Relaxed structures: Cd3ZnSe4

In Cd3ZnSe4, a fraction x of the Zn atoms was replaced by Hg. Every composition used one cell of 16 atoms with 2 of these sites, and the atoms and the lattice relaxed.

Cd6ZnHgSe8 (P1), relaxed in PBEsol (VASP):
16
Lattice="-0.0005 7.3919 -0.0001 0.0003 0.0001 -6.9766 -8.5426 0.0006 0.0004" pbc="T T T"
Cd -7.565 4.321 -6.961
Cd -3.201 4.316 -6.964
Se -5.389 0.615 -4.346
Se -1.092 0.817 -4.339
Se -7.634 4.28 -4.318
Se -3.134 4.26 -4.32
Cd -5.389 3.11 -3.491
Zn -1.109 3.127 -3.499
Cd -7.568 6.796 -3.492
Hg -3.18 6.795 -3.496
Se -1.11 3.118 -1.042
Se -5.385 3.132 -0.85
Se -7.535 6.799 -0.856
Se -3.232 6.8 -0.836
Cd -5.387 0.648 -0.004
Cd -1.108 0.704 -0.003

Cd3HgSe4 (Pc), relaxed in r2SCAN (VASP):
{"group": "Pc", "cell": {"a": 7.105, "b": 8.703, "c": 7.538, "beta": 90.01}, "sites": [["Cd", "2a", 0.5008, 0.3749, 0.5795], ["Cd", "2a", 0.9987, 0.1253, 0.4127], ["Cd", "2a", 0.9993, 0.3756, 0.9119], ["Hg", "2a", 0.5005, 0.1262, 0.0793], ["Se", "2a", 0.374, 0.1261, 0.414], ["Se", "2a", 0.3744, 0.3772, 0.9111], ["Se", "2a", 0.8753, 0.3751, 0.5791], ["Se", "2a", 0.8783, 0.1254, 0.0789]]}

Cd3HgSe4 (Pc), relaxed in PBEsol (VASP):
{"group": "Pc", "cell": {"a": 7.05, "b": 8.636, "c": 7.478, "beta": 90.0}, "sites": [["Cd", "2a", 0.5007, 0.3751, 0.5792], ["Cd", "2a", 0.9989, 0.1253, 0.4127], ["Cd", "2a", 0.9994, 0.3755, 0.912], ["Hg", "2a", 0.5003, 0.1263, 0.0795], ["Se", "2a", 0.3742, 0.1259, 0.4141], ["Se", "2a", 0.3745, 0.377, 0.911], ["Se", "2a", 0.8753, 0.3751, 0.5791], ["Se", "2a", 0.878, 0.1253, 0.0789]]}
